Relaxed structures: Ba2AgCu

In Ba2AgCu, one Ba atom in 16 (next to 4 Ag and 3 Cu) was replaced by Sr or La. All runs used one cell of 32 atoms, in which the atoms and the lattice relaxed.

Ba2AgCu (Pmc21), relaxed in r2SCAN:
{"group": "Pmc2_1", "cell": {"a": 4.77, "b": 6.571, "c": 8.72}, "sites": [["Ag", "2b", 0.5, 0.1494, 0.7091], ["Ba", "2a", 0, 0.125, 0.0007], ["Ba", "2b", 0.5, 0.3807, 0.3618], ["Cu", "2a", 0, 0.3443, 0.6503]]}

Ba2AgCu (Pmc21), relaxed in PBEsol:
{"group": "Pmc2_1", "cell": {"a": 4.668, "b": 6.43, "c": 8.528}, "sites": [["Ag", "2b", 0.5, 0.1478, 0.7097], ["Ba", "2a", 0, 0.1283, 0.0021], ["Ba", "2b", 0.5, 0.3783, 0.3605], ["Cu", "2a", 0, 0.3461, 0.6497]]}

Sr substituting for Ba (next to 4 Ag and 3 Cu) in Ba2AgCu (Pmc21), 1 in 16, relaxed in r2SCAN:
32
Lattice="0 6.585 8.6974 0 -6.559 8.6776 9.5098 -6.572 -0.0099" pbc="T T T"
Ag 2.351 -0.948 1.783
Ba 7.153 -4.066 3.115
Ba 0 -0.791 4.32
Ba 4.748 -0.817 4.35
Cu 4.74 -4.309 5.644
Cu 0 2.271 5.652
Ag 2.356 -5.594 6.187
Ag 7.132 -5.584 6.15
Ag 2.378 0.988 6.16
Ba 7.159 -9.084 7.492
Ba 2.351 -2.512 7.502
Ba 7.13 -2.49 7.481
Sr 0 -5.795 8.652
Ba 4.74 -5.736 8.685
Ba 0 0.833 8.698
Ba 4.769 0.836 8.695
Cu 4.744 -8.809 9.982
Cu 0 -2.268 9.995
Cu 4.765 -2.237 9.992
Cu 0 4.361 9.965
Ag 7.133 -7.529 10.5
Ag 2.377 -0.957 10.51
Ag 7.159 -0.935 10.471
Ba 2.357 -4.053 11.802
Ba 7.131 -4.039 11.832
Ba 2.379 2.533 11.842
Ba 0 -0.794 13.049
Ba 4.762 -0.804 13.038
Cu 4.77 -4.295 14.332
Cu 0 2.258 14.391
Ag 7.154 -5.581 14.875
Ba 2.38 -2.477 16.169

Sr substituting for Ba (next to 4 Ag and 3 Cu) in Ba2AgCu (Pmc21), 1 in 16, relaxed in PBEsol:
32
Lattice="0 6.4391 8.5107 0 -6.4153 8.4926 9.315 -6.4272 -0.0091" pbc="T T T"
Ag 2.306 -0.916 1.752
Ba 7.001 -3.991 3.044
Ba 0 -0.799 4.244
Ba 4.65 -0.82 4.269
Cu 4.643 -4.202 5.52
Cu 0 2.233 5.527
Ag 6.985 -5.474 6.026
Ag 2.33 0.953 6.036
Ag 2.312 -5.481 6.058
Ba 7.006 -8.864 7.317
Ba 2.309 -2.437 7.326
Ba 6.983 -2.421 7.309
Sr 0 -5.64 8.481
Ba 4.648 -5.588 8.514
Ba 0 0.835 8.523
Ba 4.667 0.839 8.523
Cu 0 4.244 9.747
Cu 4.647 -8.627 9.765
Cu 0 -2.239 9.773
Cu 4.668 -2.2 9.774
Ag 6.988 -7.356 10.279
Ag 2.327 -0.929 10.289
Ag 7.009 -0.904 10.254
Ba 2.314 -3.979 11.546
Ba 6.989 -3.968 11.566
Ba 2.326 2.459 11.575
Ba 0 -0.801 12.778
Ba 4.665 -0.808 12.771
Cu 4.671 -4.19 14.021
Cu 0 2.229 14.069
Ag 7.003 -5.469 14.56
Ba 2.332 -2.409 15.811

La substituting for Ba (next to 4 Ag and 3 Cu) in Ba2AgCu (Pmc21), 1 in 16, relaxed in r2SCAN:
32
Lattice="0 6.6059 8.6786 0 -6.4861 8.5879 9.5323 -6.546 -0.0453" pbc="T T T"
Ag 2.353 -0.865 1.732
Ba 7.171 -4.049 3.035
Ba 2.366 -3.99 3.139
Ba 4.774 -0.799 4.32
Ba 0 -0.739 4.265
Cu 4.75 -4.28 5.587
Cu 0 2.287 5.622
Cu 0 -4.315 5.735
Ag 7.147 -5.527 6.072
Ag 2.385 1.019 6.117
Ag 2.358 -5.574 6.18
Ba 7.173 -9.024 7.398
Ba 2.359 -2.478 7.443
Ba 7.165 -2.427 7.432
La 0 -5.731 8.524
Ba 4.782 -5.654 8.614
Ba 0 0.848 8.647
Ba 4.75 0.892 8.66
Cu 0 -2.367 9.845
Cu 4.747 -8.704 9.89
Cu 4.785 -2.158 9.935
Cu 0 4.53 9.855
Ag 7.162 -7.443 10.394
Ag 2.37 -0.897 10.44
Ag 7.179 -0.805 10.365
Ba 2.361 -3.99 11.668
Ba 7.167 -3.931 11.772
Ba 0 -0.73 12.957
Ba 4.758 -0.739 12.954
Cu 4.782 -4.22 14.22
Ag 7.174 -5.514 14.814
Ba 2.367 -2.367 16.065

La substituting for Ba (next to 4 Ag and 3 Cu) in Ba2AgCu (Pmc21), 1 in 16, relaxed in PBEsol:
32
Lattice="0 6.4586 8.4869 0 -6.3566 8.4098 9.3255 -6.4076 -0.0386" pbc="T T T"
Ag 2.304 -0.845 1.698
Ba 7.011 -3.979 2.97
Ba 0 -0.75 4.191
Ba 4.671 -0.804 4.237
Cu 4.643 -4.182 5.464
Cu 0 2.249 5.494
Cu 0 -4.202 5.605
Ag 6.991 -5.429 5.951
Ag 2.335 0.978 5.99
Ag 2.309 -5.465 6.06
Ba 7.009 -8.816 7.231
Ba 2.316 -2.408 7.27
Ba 7.001 -2.374 7.259
La 0 -5.589 8.367
Ba 4.683 -5.52 8.449
Ba 0 0.852 8.467
Ba 4.643 0.887 8.487
Cu 0 -2.333 9.633
Cu 0 4.389 9.636
Cu 4.646 -8.539 9.683
Cu 4.68 -2.132 9.721
Ag 7.021 -0.794 10.147
Ag 7.017 -7.289 10.183
Ag 2.308 -0.882 10.222
Ba 2.315 -3.928 11.418
Ba 7.018 -3.879 11.509
Ba 2.307 2.529 11.547
Ba 0 -0.752 12.701
Ba 4.655 -0.754 12.686
Cu 4.682 -4.131 13.912
Ag 7.016 -5.415 14.509
Ba 2.325 -2.323 15.708
